Relaxed structures: AgCuHgGeTe4

A uniaxial stress strained AgCuHgGeTe4 along [110]. Positive strain is tensile. The atoms and the rest of the lattice relaxed, so that the only stress is the imposed one.

AgCuHgGeTe4 (I-4), relaxed in PBEsol (VASP):
{"group": "I-4", "cell": {"a": 6.268, "c": 12.041}, "sites": [["Ag", "2a", 0, 0, 0], ["Cu", "2b", 0, 0, 0.5], ["Ge", "2c", 0, 0.5, 0.25], ["Hg", "2d", 0, 0.5, 0.75], ["Te", "8g", 0.2233, 0.2518, 0.3836]]}

AgCuHgGeTe4 (I-4), relaxed in optPBE-vdW (VASP):
{"group": "I-4", "cell": {"a": 6.444, "c": 12.287}, "sites": [["Ag", "2a", 0, 0, 0], ["Cu", "2b", 0, 0, 0.5], ["Ge", "2c", 0, 0.5, 0.25], ["Hg", "2d", 0, 0.5, 0.75], ["Te", "8g", 0.2207, 0.2534, 0.383]]}

AgCuHgGeTe4 (I-4), -0.8% uniaxial strain along [110], relaxed in r2SCAN (VASP):
{"group": "C2", "cell": {"a": 8.871, "b": 12.226, "c": 6.297, "beta": 134.76}, "sites": [["Ag", "2a", 0, 0.9991, 0], ["Cu", "2a", 0, 0.4996, 0], ["Ge", "2b", 0, 0.2497, 0.5], ["Hg", "2b", 0, 0.7499, 0.5], ["Te", "4c", 0.2204, 0.3824, 0.4732], ["Te", "4c", 0.247, 0.1185, 0.9677]]}

AgCuHgGeTe4 (I-4), -0.8% uniaxial strain along [110], relaxed in PBEsol (VASP):
{"group": "C2", "cell": {"a": 8.794, "b": 12.113, "c": 6.242, "beta": 134.76}, "sites": [["Ag", "2a", 0, 0.999, 0], ["Cu", "2a", 0, 0.4996, 0], ["Ge", "2b", 0, 0.2497, 0.5], ["Hg", "2b", 0, 0.7498, 0.5], ["Te", "4c", 0.2232, 0.3839, 0.4748], ["Te", "4c", 0.2483, 0.117, 0.9718]]}

AgCuHgGeTe4 (I-4), -0.8% uniaxial strain along [110], relaxed in optPBE-vdW (VASP):
{"group": "C2", "cell": {"a": 9.041, "b": 12.359, "c": 6.417, "beta": 134.76}, "sites": [["Ag", "2a", 0, 0.999, 0], ["Cu", "2a", 0, 0.4996, 0], ["Ge", "2b", 0, 0.2497, 0.5], ["Hg", "2b", 0, 0.7498, 0.5], ["Te", "4c", 0.2207, 0.3833, 0.4739], ["Te", "4c", 0.2466, 0.1176, 0.9676]]}

AgCuHgGeTe4 (I-4), +0.8% uniaxial strain along [110], relaxed in r2SCAN (VASP):
{"group": "C2", "cell": {"a": 8.943, "b": 12.088, "c": 6.348, "beta": 134.76}, "sites": [["Ag", "2a", 0, 0.001, 0], ["Cu", "2a", 0, 0.5003, 0], ["Ge", "2b", 0, 0.7503, 0.5], ["Hg", "2b", 0, 0.2502, 0.5], ["Te", "4c", 0.2201, 0.6172, 0.4731], ["Te", "4c", 0.2467, 0.8819, 0.9672]]}

AgCuHgGeTe4 (I-4), +0.8% uniaxial strain along [110], relaxed in optPBE-vdW (VASP):
{"group": "C2", "cell": {"a": 9.116, "b": 12.213, "c": 6.47, "beta": 134.77}, "sites": [["Ag", "2a", 0, 0.0009, 0], ["Cu", "2a", 0, 0.5004, 0], ["Ge", "2b", 0, 0.7503, 0.5], ["Hg", "2b", 0, 0.2502, 0.5], ["Te", "4c", 0.2205, 0.6163, 0.4739], ["Te", "4c", 0.2464, 0.8828, 0.967]]}

AgCuHgGeTe4 (I-4), +1.6% uniaxial strain along [110], relaxed in r2SCAN (VASP):
{"group": "C2", "cell": {"a": 8.948, "b": 12.016, "c": 6.375, "beta": 134.55}, "sites": [["Ag", "2a", 0, 0.0018, 0], ["Cu", "2a", 0, 0.5008, 0], ["Ge", "2b", 0, 0.7506, 0.5], ["Hg", "2b", 0, 0.2502, 0.5], ["Te", "4c", 0.2198, 0.6166, 0.4729], ["Te", "4c", 0.2466, 0.8817, 0.967]]}

AgCuHgGeTe4 (I-4), +1.6% uniaxial strain along [110], relaxed in PBEsol (VASP):
{"group": "C2", "cell": {"a": 8.867, "b": 11.9, "c": 6.318, "beta": 134.54}, "sites": [["Ag", "2a", 0, 0.0018, 0], ["Cu", "2a", 0, 0.5009, 0], ["Ge", "2b", 0, 0.7506, 0.5], ["Hg", "2b", 0, 0.2504, 0.5], ["Te", "4c", 0.2229, 0.6151, 0.4747], ["Te", "4c", 0.2479, 0.8831, 0.9713]]}

AgCuHgGeTe4 (I-4), +1.6% uniaxial strain along [110], relaxed in optPBE-vdW (VASP):
{"group": "C2", "cell": {"a": 9.121, "b": 12.136, "c": 6.497, "beta": 134.55}, "sites": [["Ag", "2a", 0, 0.0018, 0], ["Cu", "2a", 0, 0.5008, 0], ["Ge", "2b", 0, 0.7506, 0.5], ["Hg", "2b", 0, 0.2503, 0.5], ["Te", "4c", 0.2202, 0.6157, 0.4737], ["Te", "4c", 0.2461, 0.8826, 0.9667]]}

AgCuHgGeTe4 (I-4), +1.6% uniaxial strain along [110], other dimensions held, relaxed in r2SCAN (VASP):
{"group": "C2", "cell": {"a": 8.943, "b": 12.158, "c": 6.374, "beta": 134.55}, "sites": [["Ag", "2a", 0, 0.0018, 0], ["Cu", "2a", 0, 0.5008, 0], ["Ge", "2b", 0, 0.7507, 0.5], ["Hg", "2b", 0, 0.2501, 0.5], ["Te", "4c", 0.2197, 0.617, 0.4728], ["Te", "4c", 0.2466, 0.8814, 0.9669]]}

AgCuHgGeTe4 (I-4), +1.6% uniaxial strain along [110], other dimensions held, relaxed in PBEsol (VASP):
{"group": "C2", "cell": {"a": 8.864, "b": 12.042, "c": 6.318, "beta": 134.55}, "sites": [["Ag", "2a", 0, 0.0018, 0], ["Cu", "2a", 0, 0.5008, 0], ["Ge", "2b", 0, 0.7506, 0.5], ["Hg", "2b", 0, 0.2504, 0.5], ["Te", "4c", 0.2228, 0.6153, 0.4747], ["Te", "4c", 0.2479, 0.8829, 0.9712]]}

AgCuHgGeTe4 (I-4), +1.6% uniaxial strain along [110], other dimensions held, relaxed in optPBE-vdW (VASP):
{"group": "C2", "cell": {"a": 9.114, "b": 12.287, "c": 6.496, "beta": 134.55}, "sites": [["Ag", "2a", 0, 0.0017, 0], ["Cu", "2a", 0, 0.501, 0], ["Ge", "2b", 0, 0.7506, 0.5], ["Hg", "2b", 0, 0.2503, 0.5], ["Te", "4c", 0.2201, 0.616, 0.4737], ["Te", "4c", 0.2461, 0.8823, 0.9666]]}
